Relaxed structures: ZrO2

One point defect at a time was put into ZrO2: O vacancy; Zr vacancy; O interstitial. The perfect cell has 24 atoms. Its lattice was held, and the atoms relaxed.

A neutral O interstitial in ZrO2 (P42/nmc), 24-atom cell, relaxed in PBEsol (VASP):
25
Lattice="0 7.1737 0 -7.1737 0 0 3.5869 3.5869 5.176" pbc="T T T"
Zr 0.094 3.531 0.181
Zr 0.097 6.993 0.232
Zr -3.36 7.08 0.235
Zr -3.598 3.338 0.409
O -6.384 1.668 0.766
O -5.177 6.344 0.764
O -1.614 2.84 1.037
O -2.917 5.175 1.053
O -3.766 1.593 1.547
O -0.183 5.225 1.493
O -1.655 7.34 1.523
O -5.313 3.737 1.56
Zr 1.791 2.014 2.792
Zr 1.681 5.371 2.768
Zr -1.778 5.561 2.847
O 0.86 7.322 2.75
Zr -1.899 8.993 2.877
O -3.754 6.149 3.45
O -0.104 2.512 3.516
O -2.467 3.769 3.5
O 2.028 3.697 4.12
O 0.004 5.248 4.121
O 1.336 7.533 4.109
O -3.623 8.821 4.084
O -1.548 7.272 4.153
